Relaxed structures: ZnS

A uniaxial stress strained ZnS along [111]. Positive strain is tensile. The atoms and the rest of the lattice relaxed, so that the only stress is the imposed one.

ZnS (F-43m), relaxed in PBE+D3 (SIESTA):
{"group": "F-43m", "cell": {"a": 5.417}, "sites": [["S", "4c", 0.25, 0.25, 0.25], ["Zn", "4a", 0, 0, 0]]}

ZnS (F-43m), -1.5% uniaxial strain along [111], relaxed in PBEsol (Quantum ESPRESSO) (doubtful):
{"group": "R3m", "cell": {"a": 3.799, "c": 9.129}, "sites": [["S", "3a", 0, 0, 0.7487], ["Zn", "3a", 0, 0, 0.0013]]}

ZnS (F-43m), -1.5% uniaxial strain along [111], relaxed in PBE (VASP):
{"group": "R3m", "cell": {"a": 3.866, "c": 9.294}, "sites": [["S", "3a", 0, 0, 0.7489], ["Zn", "3a", 0, 0, 0.0011]]}

ZnS (F-43m), -1.5% uniaxial strain along [111], relaxed in PBE+D3 (SIESTA):
{"group": "R3m", "cell": {"a": 3.841, "c": 9.241}, "sites": [["S", "3a", 0, 0, 0.7488], ["Zn", "3a", 0, 0, 0.0012]]}

ZnS (F-43m), -0.75% uniaxial strain along [111], relaxed in PBEsol (Quantum ESPRESSO) (doubtful):
{"group": "R3m", "cell": {"a": 3.792, "c": 9.199}, "sites": [["S", "3a", 0, 0, 0.2506], ["Zn", "3a", 0, 0, 0.9994]]}

ZnS (F-43m), -0.75% uniaxial strain along [111], relaxed in PBE (VASP):
{"group": "R3m", "cell": {"a": 3.859, "c": 9.365}, "sites": [["S", "3a", 0, 0, 0.7495], ["Zn", "3a", 0, 0, 0.0005]]}

ZnS (F-43m), -0.75% uniaxial strain along [111], relaxed in PBE+D3 (SIESTA):
{"group": "R3m", "cell": {"a": 3.836, "c": 9.312}, "sites": [["S", "3a", 0, 0, 0.2506], ["Zn", "3a", 0, 0, 0.9994]]}

ZnS (F-43m), +0.75% uniaxial strain along [111], relaxed in PBEsol (Quantum ESPRESSO) (doubtful):
{"group": "R3m", "cell": {"a": 3.778, "c": 9.338}, "sites": [["S", "3a", 0, 0, 0.2494], ["Zn", "3a", 0, 0, 0.0006]]}

ZnS (F-43m), +0.75% uniaxial strain along [111], relaxed in PBE (VASP):
{"group": "R3m", "cell": {"a": 3.846, "c": 9.506}, "sites": [["S", "3a", 0, 0, 0.2495], ["Zn", "3a", 0, 0, 0.0005]]}

ZnS (F-43m), +0.75% uniaxial strain along [111], relaxed in PBE+D3 (SIESTA):
{"group": "R3m", "cell": {"a": 3.823, "c": 9.452}, "sites": [["S", "3a", 0, 0, 0.2494], ["Zn", "3a", 0, 0, 0.0006]]}

ZnS (F-43m), +1.5% uniaxial strain along [111], relaxed in PBE (VASP):
{"group": "R3m", "cell": {"a": 3.839, "c": 9.577}, "sites": [["S", "3a", 0, 0, 0.249], ["Zn", "3a", 0, 0, 0.001]]}

ZnS (F-43m), +1.5% uniaxial strain along [111], relaxed in PBE+D3 (SIESTA):
{"group": "R3m", "cell": {"a": 3.816, "c": 9.523}, "sites": [["S", "3a", 0, 0, 0.2489], ["Zn", "3a", 0, 0, 0.0011]]}

ZnS (F-43m), +1.5% uniaxial strain along [111], other dimensions held, relaxed in PBEsol (Quantum ESPRESSO) (doubtful):
{"group": "R3m", "cell": {"a": 3.784, "c": 9.407}, "sites": [["S", "3a", 0, 0, 0.2491], ["Zn", "3a", 0, 0, 0.0009]]}

ZnS (F-43m), +1.5% uniaxial strain along [111], other dimensions held, relaxed in PBE (VASP):
{"group": "R3m", "cell": {"a": 3.852, "c": 9.577}, "sites": [["S", "3a", 0, 0, 0.2492], ["Zn", "3a", 0, 0, 0.0008]]}

ZnS (F-43m), +1.5% uniaxial strain along [111], other dimensions held, relaxed in PBE+D3 (SIESTA):
{"group": "R3m", "cell": {"a": 3.83, "c": 9.523}, "sites": [["S", "3a", 0, 0, 0.2491], ["Zn", "3a", 0, 0, 0.0009]]}
